Cubic La7Ac from first principles

This crystal was modelled from Ac (Fm-3m) by replacing 87.5% of the Ac by La in an ordered pattern.

Method
We optimised the atoms and lattice with plane-wave r2SCAN, keeping the symmetry. For comparison we relaxed it with PBEsol and the machine-learned potential MACE-MPA-0.

Computing times, on virtual CPUs of a shared Intel Xeon (Granite Rapids) server
Method | k-points | One run
r2SCAN | 6×6×6 | 1.8 min on 1 CPU
PBEsol | 6×6×6 | 99 s on 1 CPU
MACE-MPA-0 | n/a | under 1 s on 1 CPU
One run is the wall time to compute the 8-atom cell from scratch, at fixed geometry with those k-points, plus any analysis of its bands, orbitals and charges, which differs between methods.

The density of states is a broadened average over interpolated bands, and can be 20% or more from the value at the Fermi level itself. The k-mesh alone can make changes of about 3% in the density of states, so its trend here is hardly resolved.

Structure
The crystal is cubic (Fm-3m). Its primitive cell in JSON:
{"lattice_angstrom": [[0.0, 5.3301, 5.3301], [5.3301, 0.0, 5.3301], [5.3301, 5.3301, 0.0]], "species": ["La", "La", "La", "La", "La", "La", "La", "Ac"], "fractional": [[0.0, 0.0, 0.0], [0.0, 0.0, 0.5], [0.0, 0.5, 0.0], [0.0, 0.5, 0.5], [0.5, 0.0, 0.0], [0.5, 0.5, 0.0], [0.5, 0.5, 0.5], [0.5, 0.0, 0.5]]}

Properties
Property | r2SCAN | PBEsol | MACE-MPA-0
Formation energy (eV/atom) | 0.006 | −0.001 | 0.005
Volume per atom (Å³) | 37.86 | 34.77 | 37.90
Bulk modulus (GPa) | 23 | 28 | 23
Density of states within 0.4 eV of E_F (states/eV per atom) | 1.57 | 1.57 | n/a
Shear modulus (GPa) | 12 | 22 | 17
Debye temperature from elasticity (K) | 131 | 175 | 155

It has no band gap in r2SCAN, and the states at the Fermi level are mainly La d.

Stability
At 0 K, PBEsol finds no imaginary vibration at the zone centre. Its r2SCAN energy of mixing from Ac and La in the Fm-3m structure is +5 meV/atom.